Relaxed structures: InAl5As6

One point defect at a time was put into InAl5As6: In-on-Al antisite (site 3 of 3); As vacancy (site 3 of 4); In interstitial. The perfect cell has 24 atoms. Its lattice was held, and the atoms relaxed.

A neutral In-on-Al antisite (site 3 of 3) in InAl5As6 (R3), 24-atom cell, relaxed in r2SCAN (VASP):
24
Lattice="-7.0177 0 0 -3.5088 6.0775 0 3.5088 2.0258 -13.3326" pbc="T T T"
Al 0 4.052 -13.303
As -1.056 2.017 -12.48
As -4.728 4.154 -12.48
As -1.234 5.984 -12.48
Al -1.169 2.017 -10.032
Al -4.671 4.056 -10.032
Al -1.177 6.081 -10.032
As 0 4.052 -9.296
As -3.509 6.078 -9.257
As -3.509 2.026 -9.199
Al -3.509 2.026 -6.714
In 0 4.052 -6.69
In -3.509 6.078 -6.64
As -1.308 2.041 -5.744
As -4.622 3.924 -5.744
As -8.105 6.19 -5.744
Al -1.206 2.046 -3.303
Al -4.678 4.01 -3.303
Al -8.152 6.099 -3.303
As -3.509 6.078 -2.653
As -7.018 4.052 -2.491
As -3.509 2.026 -2.424
Al -7.018 4.052 -0.018
In -3.509 6.078 -0.043

A neutral In-on-Al antisite (site 3 of 3) in InAl5As6 (R3), 24-atom cell, relaxed in PBEsol (VASP):
24
Lattice="-7.0188 0 0 -3.5094 6.0784 0 3.5094 2.0261 -13.3275" pbc="T T T"
Al 0 4.052 -13.292
As -1.064 2.016 -12.476
As -4.723 4.149 -12.476
As -1.232 5.992 -12.476
Al -1.17 2.016 -10.025
Al -4.67 4.057 -10.025
Al -1.178 6.084 -10.025
As 0 4.052 -9.292
As -3.509 2.026 -9.199
As -3.509 6.078 -9.244
Al -3.509 2.026 -6.72
In 0 4.052 -6.691
In -3.509 6.078 -6.632
As -1.305 2.042 -5.745
As -4.625 3.927 -5.745
As -8.107 6.188 -5.745
Al -1.207 2.048 -3.3
Al -4.68 4.01 -3.3
Al -8.151 6.099 -3.3
As -3.509 6.078 -2.654
As -7.019 4.052 -2.491
As -3.509 2.026 -2.421
Al -7.019 4.052 -0.019
In -3.509 6.078 -0.049

A neutral As vacancy (site 3 of 4) in InAl5As6 (R3), 24-atom cell, spin-polarized, relaxed in r2SCAN (VASP):
23
Lattice="-7.0177 0 0 -3.5088 6.0775 0 3.5088 2.0258 -13.3326" pbc="T T T"
In -3.509 2.026 -13.23
Al 0 4.052 -13.25
As -1.012 1.974 -12.4
As -4.713 4.214 -12.4
As -1.293 5.967 -12.4
Al -1.069 1.87 -9.892
Al -4.594 4.217 -9.892
Al -1.355 6.068 -9.892
As 0 4.052 -9.281
As -3.509 2.026 -9.22
Al -3.509 6.077 -6.91
Al -3.509 2.026 -6.749
In 0 4.052 -6.674
As -1.231 1.878 -5.872
As -4.52 4.073 -5.872
As -8.285 6.205 -5.872
Al -1.189 1.991 -3.37
Al -4.638 4.053 -3.37
Al -8.208 6.112 -3.37
As -7.018 4.052 -2.602
As -3.509 6.077 -2.552
As -3.509 2.026 -2.458
Al -7.018 4.052 -0.094

A neutral As vacancy (site 3 of 4) in InAl5As6 (R3), 24-atom cell, spin-polarized, relaxed in PBEsol (VASP) (doubtful):
23
Lattice="-7.0188 0 0 -3.5094 6.0784 0 3.5094 2.0261 -13.3275" pbc="T T T"
In -3.509 2.026 -13.189
Al 0 4.052 -13.228
As -1.007 1.963 -12.373
As -4.706 4.225 -12.373
As -1.306 5.969 -12.373
Al -1.055 1.847 -9.855
Al -4.582 4.242 -9.855
Al -1.383 6.068 -9.855
As 0 4.052 -9.259
As -3.509 2.026 -9.216
Al -3.509 6.078 -7.048
Al -3.509 2.026 -6.738
In -7.019 4.052 -6.646
As -1.214 1.855 -5.894
As -4.508 4.099 -5.894
As -8.315 6.203 -5.894
Al -1.187 1.978 -3.381
Al -4.629 4.061 -3.381
Al -8.222 6.117 -3.381
As -7.019 4.052 -2.631
As -3.509 2.026 -2.456
As -3.509 6.078 -2.518
Al -7.019 4.052 -0.121

A neutral In interstitial in InAl5As6 (R3), 24-atom cell, spin-polarized, relaxed in r2SCAN (VASP):
25
Lattice="-7.0177 0 0 -3.5088 6.0775 0 3.5088 2.0258 -13.3326" pbc="T T T"
Al 0 4.066 -13.316
As -1.031 2.016 -12.506
As -4.729 4.218 -12.528
As -1.233 5.992 -12.519
Al -1.169 1.929 -10.094
Al -4.676 4.173 -10.114
Al -1.091 6.087 -10.111
As -3.544 2.155 -9.267
As -0.034 3.954 -9.338
As -3.347 6.097 -9.162
In -5.881 6.019 -7.933
Al -3.582 2.096 -6.679
Al -3.441 6.062 -6.588
In -0.138 3.839 -6.545
As -8.22 6.185 -5.752
As -1.349 1.791 -5.659
As -4.593 4.052 -5.745
Al -4.646 4.042 -3.293
Al -8.169 6.122 -3.299
Al -1.191 2.042 -3.232
As -3.495 6.088 -2.608
As -7 4.079 -2.539
As -3.513 2.036 -2.434
Al -7.002 4.081 -0.078
In -7.009 0.028 -0.007

A neutral In interstitial in InAl5As6 (R3), 24-atom cell, spin-polarized, relaxed in PBEsol (VASP):
25
Lattice="-7.0188 0 0 -3.5094 6.0784 0 3.5094 2.0261 -13.3275" pbc="T T T"
Al -0.003 4.07 -13.301
As -1.04 2.017 -12.497
As -4.724 4.211 -12.522
As -1.232 6.005 -12.511
Al -1.187 1.885 -10.079
Al -4.683 4.203 -10.099
Al -1.052 6.092 -10.098
As -3.55 2.172 -9.256
As -0.041 3.93 -9.336
As -3.318 6.093 -9.142
In -5.88 6.016 -7.916
Al -3.603 2.124 -6.692
In -0.169 3.801 -6.58
Al -3.417 6.061 -6.582
As -4.637 4.073 -5.755
As -8.184 6.171 -5.762
As -1.375 1.765 -5.654
Al -4.649 4.053 -3.295
Al -8.153 6.129 -3.302
Al -1.191 2.052 -3.223
As -3.484 6.096 -2.616
As -6.997 4.085 -2.538
As -3.514 2.048 -2.43
Al -7.006 4.084 -0.076
In -7.008 0.027 -0.015
